Relaxed structures: GaAl5N5P

In GaAl5N5P, one Al atom in 10 (site 1 of 3) was replaced by B, Ge or Er. All runs used one cell of 24 atoms, in which the atoms and the lattice relaxed.

GaAl5N5P (R3), relaxed in PBEsol (VASP):
{"group": "R3", "cell": {"a": 5.624, "c": 15.709}, "sites": [["Al", "3a", 0, 0, 0.5063], ["Al", "3a", 0, 0, 0.8461], ["Al", "9b", 0.0517, 0.7105, 0.9958], ["Ga", "3a", 0, 0, 0.1607], ["N", "3a", 0, 0, 0.0335], ["N", "3a", 0, 0, 0.3787], ["N", "9b", 0.0071, 0.6702, 0.8745], ["P", "3a", 0, 0, 0.7039]]}

B substituting for Al (site 1 of 3) in GaAl5N5P (R3), 1 in 10, relaxed in PBEsol (VASP):
24
Lattice="-5.5399 0 0 -2.7699 -4.7977 0 0 3.1984 10.3972" pbc="T T T"
Al -4.456 -4.531 0.107
Al -7.236 -3.471 0.107
Al -4.928 -1.593 0.107
N -7.464 -3.431 2.007
N -4.779 -1.416 2.007
N -1.607 0.049 2.007
Al -2.77 -1.599 2.511
B -5.54 0 2.455
Ga -5.54 -3.198 2.698
P -5.54 0 4.394
N -2.77 -1.599 4.48
N -5.54 -3.198 4.663
Al -7.307 -2.994 5.238
Al -4.479 -1.771 5.238
Al -2.064 -0.033 5.238
N -4.612 -1.597 7.135
N -1.847 -0.005 7.135
N -4.62 1.602 7.135
Al -2.77 1.599 7.617
Al -5.54 0 7.747
Ga -2.77 -1.599 7.846
N -5.54 0 9.741
N -2.77 -1.599 9.779
P -2.77 1.599 9.885

B substituting for Al (site 1 of 3) in GaAl5N5P (R3), 1 in 10, relaxed in r2SCAN (VASP):
24
Lattice="-5.5368 0 0 -2.7684 -4.795 0 0 3.1966 10.3963" pbc="T T T"
Al -4.46 -4.543 0.105
Al -7.241 -3.456 0.105
Al -4.909 -1.591 0.105
N -7.463 -3.409 2.001
N -4.758 -1.422 2.001
N -1.621 0.037 2.001
Al -2.768 -1.598 2.529
B -5.537 0 2.458
Ga -5.537 -3.197 2.694
P -5.537 0 4.392
N -2.768 -1.598 4.497
N -5.537 -3.197 4.669
Al -7.304 -2.998 5.239
Al -4.482 -1.766 5.239
Al -2.057 -0.031 5.239
N -4.617 -1.594 7.129
N -1.841 0 7.129
N -4.616 1.594 7.129
Al -2.768 1.598 7.607
Ga -2.768 -1.598 7.846
Al -5.537 0 7.755
N -2.768 -1.598 9.79
N -5.537 0 9.754
P -2.768 1.598 9.861

Ge substituting for Al (site 1 of 3) in GaAl5N5P (R3), 1 in 10, spin-polarized, relaxed in PBEsol (VASP):
24
Lattice="-5.6683 0 0 -2.8341 -4.9089 0 0 3.2726 10.481" pbc="T T T"
Al -4.627 -4.663 0.071
Al -7.393 -3.48 0.071
Al -4.985 -1.675 0.071
N -7.47 -3.173 1.981
N -4.681 -1.762 1.981
N -2.02 0.026 1.981
Ge -5.668 0 2.361
Al -2.834 -1.636 2.559
Ga -5.668 -3.273 2.742
N -2.834 -1.636 4.559
P -5.668 0 4.602
N -5.668 -3.273 4.743
Al -7.457 -3.023 5.311
Al -4.557 -1.848 5.311
Al -2.156 -0.038 5.311
N -4.707 -1.637 7.199
N -1.898 -0.014 7.199
N -4.731 1.651 7.199
Al -2.834 1.636 7.64
Al -5.668 0 7.794
Ga -2.834 -1.636 7.94
N -5.668 0 9.781
N -2.834 -1.636 9.941
P -2.834 1.636 9.876

Ge substituting for Al (site 1 of 3) in GaAl5N5P (R3), 1 in 10, spin-polarized, relaxed in r2SCAN (VASP):
24
Lattice="-5.6625 0 0 -2.8313 -4.9039 0 0 3.2693 10.4781" pbc="T T T"
Al -4.626 -4.671 0.078
Al -7.395 -3.466 0.078
Al -4.967 -1.671 0.078
N -7.456 -3.139 1.983
N -4.654 -1.781 1.983
N -2.047 0.017 1.983
Ge -5.663 0 2.335
Al -2.831 -1.635 2.579
Ga -5.663 -3.269 2.745
N -2.831 -1.635 4.578
P -5.663 0 4.569
N -5.663 -3.269 4.755
Al -7.455 -3.033 5.308
Al -4.561 -1.835 5.308
Al -2.139 -0.036 5.308
N -4.712 -1.63 7.19
N -1.887 -0.008 7.19
N -4.726 1.638 7.19
Al -2.831 1.635 7.629
Al -5.663 0 7.81
Ga -2.831 -1.635 7.932
N -5.663 0 9.796
N -2.831 -1.635 9.931
P -2.831 1.635 9.855
